Relaxed structures: C

Films of C with (111) faces were cut to different thicknesses. Hydrogen caps every broken bond. The in-plane lattice was held at the bulk's, and all atoms relaxed.

The (111) surface of C (Fd-3m), 4.1 Å film, hydrogen-capped, relaxed in PBE (VASP):
6
Lattice="2.5268 0 0 -1.2634 2.1883 0 0 0 17.8168" pbc="T T F"
H 0 0 6.531
C 0 0 7.641
C 0 1.459 8.128
C 0 1.459 9.689
C 1.263 0.729 10.176
H 1.263 0.729 11.286

The (111) surface of C (Fd-3m), 16.5 Å film, hydrogen-capped, relaxed in PBE (VASP):
18
Lattice="2.5268 0 0 -1.2634 2.1883 0 0 0 30.1855" pbc="T T F"
H 0 0 6.524
C 0 0 7.635
C 0 1.459 8.123
C 0 1.459 9.677
C 1.263 0.729 10.192
C 1.263 0.729 11.74
C 0 0 12.256
C 0 0 13.803
C 0 1.459 14.319
C 0 1.459 15.867
C 1.263 0.729 16.382
C 1.263 0.729 17.93
C 0 0 18.446
C 0 0 19.994
C 0 1.459 20.509
C 0 1.459 22.063
C 1.263 0.729 22.551
H 1.263 0.729 23.661

The (111) surface of C (Fd-3m), 22.7 Å film, hydrogen-capped, relaxed in PBE (VASP):
24
Lattice="2.5268 0 0 -1.2634 2.1883 0 0 0 36.3698" pbc="T T F"
H 0 0 6.521
C 0 0 7.631
C 0 1.459 8.12
C 0 1.459 9.674
C 1.263 0.729 10.189
C 1.263 0.729 11.737
C 0 0 12.252
C 0 0 13.8
C 0 1.459 14.316
C 0 1.459 15.863
C 1.263 0.729 16.379
C 1.263 0.729 17.927
C 0 0 18.443
C 0 0 19.991
C 0 1.459 20.506
C 0 1.459 22.054
C 1.263 0.729 22.57
C 1.263 0.729 24.117
C 0 0 24.633
C 0 0 26.181
C 0 1.459 26.696
C 0 1.459 28.25
C 1.263 0.729 28.738
H 1.263 0.729 29.849
